Relaxed structures: Ti5Fe4Ga

One point defect at a time was put into Ti5Fe4Ga: Ti vacancy (site 3 of 3); Fe-on-Ti antisite (site 3 of 3); Ga vacancy. The perfect cell has 40 atoms. Its lattice was held, and the atoms relaxed.

Ti5Fe4Ga (P4/mmm), relaxed in PBEsol:
{"group": "P4/mmm", "cell": {"a": 2.916, "c": 15.265}, "sites": [["Fe", "2h", 0.5, 0.5, 0.0953], ["Fe", "2h", 0.5, 0.5, 0.2867], ["Ga", "1d", 0.5, 0.5, 0.5], ["Ti", "1a", 0, 0, 0], ["Ti", "2g", 0, 0, 0.1911], ["Ti", "2g", 0, 0, 0.382]]}

A neutral Ti vacancy (site 3 of 3) in Ti5Fe4Ga (P4/mmm), 40-atom cell, relaxed in PBEsol:
{"group": "I4mm", "cell": {"a": 5.831, "c": 30.53}, "sites": [["Fe", "8c", 0.247, 0.247, 0.6457], ["Fe", "8c", 0.2489, 0.2489, 0.8558], ["Fe", "8c", 0.2492, 0.2492, 0.0491], ["Fe", "8c", 0.2498, 0.2498, 0.9526], ["Ga", "8c", 0.233, 0.233, 0.246], ["Ti", "2a", 0, 0, 0.0016], ["Ti", "2a", 0, 0, 0.1007], ["Ti", "2a", 0, 0, 0.3098], ["Ti", "2a", 0, 0, 0.4047], ["Ti", "2a", 0, 0, 0.5011], ["Ti", "2a", 0, 0, 0.5979], ["Ti", "2a", 0, 0, 0.6939], ["Ti", "2a", 0, 0, 0.8064], ["Ti", "2a", 0, 0, 0.9039], ["Ti", "4b", 0, 0.5, 0.0005], ["Ti", "4b", 0, 0.5, 0.0966], ["Ti", "4b", 0, 0.5, 0.1897], ["Ti", "4b", 0, 0.5, 0.3055], ["Ti", "4b", 0, 0.5, 0.4037]]}

A neutral Fe-on-Ti antisite (site 3 of 3) in Ti5Fe4Ga (P4/mmm), 40-atom cell, spin-polarized, relaxed in PBEsol:
{"group": "I4mm", "cell": {"a": 5.831, "c": 30.53}, "sites": [["Fe", "2a", 0, 0, 0.191], ["Fe", "8c", 0.2478, 0.2478, 0.6449], ["Fe", "8c", 0.2493, 0.2493, 0.8564], ["Fe", "8c", 0.2495, 0.2495, 0.0486], ["Fe", "8c", 0.2498, 0.2498, 0.9526], ["Ga", "8c", 0.2393, 0.2393, 0.2477], ["Ti", "2a", 0, 0, 0.0009], ["Ti", "2a", 0, 0, 0.0988], ["Ti", "2a", 0, 0, 0.3093], ["Ti", "2a", 0, 0, 0.4044], ["Ti", "2a", 0, 0, 0.5001], ["Ti", "2a", 0, 0, 0.5956], ["Ti", "2a", 0, 0, 0.691], ["Ti", "2a", 0, 0, 0.8067], ["Ti", "2a", 0, 0, 0.904], ["Ti", "4b", 0, 0.5, 0.0003], ["Ti", "4b", 0, 0.5, 0.0962], ["Ti", "4b", 0, 0.5, 0.1906], ["Ti", "4b", 0, 0.5, 0.3075], ["Ti", "4b", 0, 0.5, 0.4042]]}

A neutral Ga vacancy in Ti5Fe4Ga (P4/mmm), 40-atom cell, relaxed in PBEsol:
{"group": "I4/mmm", "cell": {"a": 5.831, "c": 30.53}, "sites": [["Fe", "4e", 0, 0, 0.1035], ["Fe", "4e", 0, 0, 0.2016], ["Fe", "4e", 0, 0, 0.2981], ["Fe", "4e", 0, 0, 0.3945], ["Fe", "8g", 0, 0.5, 0.1046], ["Fe", "8g", 0, 0.5, 0.2017], ["Ga", "2a", 0, 0, 0], ["Ga", "4c", 0, 0.5, 0], ["Ti", "8f", 0.25, 0.25, 0.25], ["Ti", "16m", 0.2433, 0.2433, 0.4437], ["Ti", "16m", 0.2494, 0.2494, 0.1532]]}
